Relaxed structures: GeSi3

Films of GeSi3 were cut with (010), (100) or (110) faces. Hydrogen caps every broken bond. Indices refer to the conventional cell of the ordered crystal (Pmn21). On the cubic axes of the simpler crystal in which Si and Ge aren't told apart, (010) is of the type {110}, (100) is of the type {110} and (110) is of the type {310}. The in-plane lattice was held at the bulk's, and all atoms relaxed.

The (010) surface of GeSi3 (Pmn21), 7.8 Å film, hydrogen-capped, relaxed in PBEsol (VASP):
12
Lattice="5.4828 0 0 0 3.882 0 0 0 21.3696" pbc="T T F"
H 2.25 0 6.546
H 4.607 1.941 6.587
Ge 1.363 0 7.814
Si 5.474 1.941 7.82
Si 2.771 0 9.744
Si 4.118 1.941 9.733
Si 1.377 0 11.637
Si 0.03 1.941 11.626
Si 2.733 0 13.55
Ge 4.104 1.941 13.556
H 1.865 0 14.782
H 4.992 1.941 14.824

The (100) surface of GeSi3 (Pmn21), 11.6 Å film, hydrogen-capped, relaxed in PBEsol (VASP):
32
Lattice="7.7588 0 0 0 5.4828 0 0 0 25.2388" pbc="T T F"
H 4.887 0.83 6.536
H 2.859 3.239 6.506
H 0.933 0.896 6.594
H 6.839 3.225 6.596
Si 0.942 0.012 7.815
Ge 2.894 4.125 7.776
Si 6.805 4.119 7.811
Si 4.877 5.445 7.768
Si 0.957 1.376 9.726
Ge 4.862 1.363 9.702
Si 2.886 2.716 9.701
Si 6.813 2.762 9.728
Ge 2.897 4.107 11.647
Si 4.874 5.457 11.647
Si 0.945 0.023 11.653
Si 6.802 4.114 11.655
Si 0.957 1.373 13.584
Ge 4.862 1.366 13.592
Si 2.885 2.715 13.591
Si 6.814 2.764 13.585
Si 0.946 0.021 15.511
Ge 2.897 4.105 15.536
Si 6.802 4.117 15.512
Si 4.873 5.457 15.537
Si 0.954 1.378 17.428
Si 6.817 2.753 17.424
Ge 4.865 1.384 17.463
Si 2.882 2.703 17.471
H 0.92 0.483 18.642
H 6.826 3.638 18.645
H 4.9 0.498 18.733
H 2.872 3.572 18.703

The (110) surface of GeSi3 (Pmn21), 10.4 Å film, hydrogen-capped, relaxed in PBEsol (VASP):
36
Lattice="5.4828 0 0 0 8.6758 0 0 0 24.8339" pbc="T T F"
H 4.585 7.765 6.644
H 2.352 3.43 6.725
H 2.86 5.976 6.785
H 3.975 1.634 6.892
H 0.535 0.404 7.44
H 0.791 4.642 7.428
Ge 3.899 6.777 7.603
Si 2.965 2.438 7.669
Si 5.423 5.205 8.535
Si 1.406 0.931 8.551
Si 4.128 3.47 9.419
Si 2.711 7.842 9.365
Ge 1.357 6.083 10.249
Si 0.04 1.783 10.264
Ge 4.128 0.013 11.097
Si 2.746 4.324 11.12
Si 1.373 2.624 12.001
Si 5.465 6.924 12.007
Si 2.724 0.893 12.827
Si 4.115 5.193 12.832
Si 0.005 3.493 13.714
Ge 1.387 7.803 13.737
Ge 4.099 1.733 14.585
Si 2.781 6.034 14.57
Si 1.386 4.347 15.415
Si 5.453 8.65 15.468
Si 2.682 2.612 16.299
Si 4.147 6.885 16.283
Ge 1.158 1.039 17.231
Si 0.224 5.379 17.165
H 3.533 3.175 17.406
H 3.276 7.413 17.393
H 1.233 6.182 17.942
H 0.119 1.841 18.049
H 5.093 4.387 18.109
H 1.844 0.051 18.19
